Relaxed structures: BaAl4O7

The amount of Ga in BaAl4O7 was varied, by putting it in place of one Al atom (site 2 of 2) in cells of 48 and 24 atoms. In each cell the atoms and the lattice relaxed.

BaAl4O7 (Pmn21), relaxed in PBEsol (VASP):
{"group": "Pmn2_1", "cell": {"a": 12.853, "b": 5.155, "c": 4.896}, "sites": [["Al", "4b", 0.1186, 0.3219, 0.5331], ["Al", "4b", 0.2491, 0.8219, 0.5429], ["Ba", "2a", 0, 0.8329, 0.0075], ["O", "2a", 0, 0.201, 0.6476], ["O", "4b", 0.1316, 0.2635, 0.1827], ["O", "4b", 0.1352, 0.6508, 0.6091], ["O", "4b", 0.2238, 0.1382, 0.686]]}

Ga substituting for Al (site 2 of 2) in BaAl4O7 (Pmn21), 6.25% Ga, relaxed in r2SCAN (VASP):
48
Lattice="0.0004 5.1516 4.9104 -0.0089 -5.1513 4.9101 12.8544 0.0116 -0.0112" pbc="T T T"
O 3.566 -0.679 0.9
O 9.294 -0.68 0.913
Ba 6.438 0.926 2.511
Al 3.206 -0.909 2.64
Al 1.504 1.635 2.626
Al 11.316 1.66 2.617
Al 9.644 -0.906 2.65
O 1.741 -1.791 2.912
O 11.093 -1.803 2.942
O 12.837 1.006 3.128
O 4.723 -1.376 3.324
O 8.134 -1.356 3.354
O 2.867 0.708 3.363
O 9.983 0.704 3.372
Al 4.91 -1.651 5.033
Ba -0.001 -0.957 4.952
Ba 12.83 4.295 5.006
Al 3.224 -4.204 5.121
Al 9.618 -4.216 5.107
Al 7.951 -1.637 5.062
Al 3.201 0.911 5.109
Al 9.641 0.915 5.114
Al 4.911 3.504 5.092
Al 7.962 3.51 5.069
O 4.691 -3.333 5.427
O 8.164 -3.328 5.417
O 4.636 1.821 5.441
O 8.198 1.822 5.421
O 6.422 -1.019 5.593
O 6.438 4.087 5.656
O 11.125 -3.751 5.813
O 1.714 -3.742 5.825
O 3.546 -0.725 5.753
O 9.287 -0.696 5.832
O 1.679 1.318 5.815
O 11.161 1.341 5.814
Ba 6.418 0.93 7.409
Al 1.521 1.658 7.515
Al 11.327 1.657 7.517
Ga 3.196 -0.965 7.579
Al 9.64 -0.905 7.573
O 1.646 -1.824 7.943
O 11.081 -1.809 7.906
O 0 1.083 8.117
O 4.814 -1.376 8.275
O 8.12 -1.339 8.273
O 9.99 0.71 8.283
O 2.872 0.759 8.297

Ga substituting for Al (site 2 of 2) in BaAl4O7 (Pmn21), 6.25% Ga, relaxed in PBEsol (VASP):
48
Lattice="-0.0006 5.1568 4.9052 -0.0082 -5.1549 4.9033 12.8764 0.0095 -0.0114" pbc="T T T"
O 3.561 -0.693 0.894
O 9.319 -0.694 0.906
Ba 6.448 0.865 2.483
Al 3.206 -0.912 2.642
Al 1.507 1.648 2.622
Al 11.339 1.669 2.615
Al 9.666 -0.91 2.652
O 1.725 -1.782 2.925
O 11.132 -1.793 2.954
O 12.862 0.999 3.13
O 4.741 -1.372 3.314
O 8.138 -1.353 3.343
O 2.881 0.719 3.354
O 9.992 0.715 3.362
Ba 0.002 -0.901 4.918
Al 4.921 -1.661 5.032
Ba 12.852 4.353 4.978
Al 3.235 -4.207 5.117
Al 9.63 -4.219 5.105
Al 7.961 -1.647 5.058
Al 3.21 0.912 5.109
Al 9.653 0.915 5.112
Al 4.919 3.5 5.084
Al 7.971 3.504 5.063
O 4.717 -3.35 5.438
O 8.16 -3.344 5.429
O 4.662 1.809 5.45
O 8.195 1.809 5.432
O 6.433 -1.008 5.592
O 3.541 -0.739 5.746
O 6.447 4.1 5.654
O 1.706 -3.751 5.807
O 11.155 -3.76 5.797
O 9.313 -0.71 5.819
O 1.669 1.313 5.798
O 11.192 1.333 5.798
Ba 6.429 0.879 7.374
Al 1.519 1.666 7.505
Al 11.349 1.664 7.508
Ga 3.198 -0.961 7.576
Al 9.661 -0.908 7.57
O 1.643 -1.809 7.947
O 11.117 -1.798 7.917
O 0 1.071 8.113
O 4.825 -1.361 8.255
O 8.122 -1.333 8.253
O 9.996 0.724 8.267
O 2.889 0.773 8.277

Ga substituting for Al (site 2 of 2) in BaAl4O7 (Pmn21), 12.5% Ga, relaxed in r2SCAN (VASP):
24
Lattice="0.0092 -0.0021 -4.92 -0.0076 -5.1531 -0.0022 -12.8829 -0.0191 0.0242" pbc="T T T"
Al -7.938 -1.671 -4.756
Ba -0.01 -0.908 -4.834
Al -9.655 -4.232 -4.697
Al -3.223 -4.247 -4.701
Al -4.894 -1.656 -4.746
O -8.201 -3.347 -4.368
O -4.671 -3.347 -4.395
O -6.422 -1.062 -4.187
O -9.308 -0.725 -4.075
O -11.174 -3.812 -3.986
O -1.711 -3.804 -3.993
O -3.563 -0.705 -3.977
Ba -6.433 -4.242 -2.401
Al -11.378 -3.526 -2.282
Al -1.538 -3.512 -2.284
Ga -9.668 -0.97 -2.246
Al -3.211 -0.922 -2.237
O -11.237 -1.817 -1.932
O -1.769 -1.826 -1.923
O -0.01 -4.123 -1.741
O -8.05 -1.402 -1.563
O -2.87 -4.464 -1.519
O -10 -4.397 -1.519
O -4.726 -1.358 -1.532

Ga substituting for Al (site 2 of 2) in BaAl4O7 (Pmn21), 12.5% Ga, relaxed in PBEsol (VASP):
24
Lattice="0.0088 -0.0033 -4.9116 -0.0053 -5.1561 -0.0035 -12.9021 -0.0133 0.0231" pbc="T T T"
Ba -0.01 -0.855 -4.851
Al -9.664 -4.236 -4.683
Al -3.231 -4.244 -4.692
Al -7.95 -1.678 -4.743
Al -4.905 -1.663 -4.739
O -4.695 -3.36 -4.371
O -8.195 -3.363 -4.344
O -6.432 -1.049 -4.176
O -9.334 -0.739 -4.064
O -11.202 -3.819 -3.992
O -1.701 -3.805 -3.999
O -3.557 -0.715 -3.98
Ba -6.441 -4.299 -2.422
Al -11.393 -3.519 -2.28
Al -1.535 -3.503 -2.283
Ga -9.687 -0.971 -2.231
Al -3.211 -0.921 -2.231
O -11.26 -1.804 -1.911
O -1.752 -1.81 -1.904
O -0.009 -4.136 -1.735
O -8.058 -1.389 -1.565
O -2.883 -4.45 -1.527
O -10.002 -4.391 -1.525
O -4.745 -1.351 -1.541
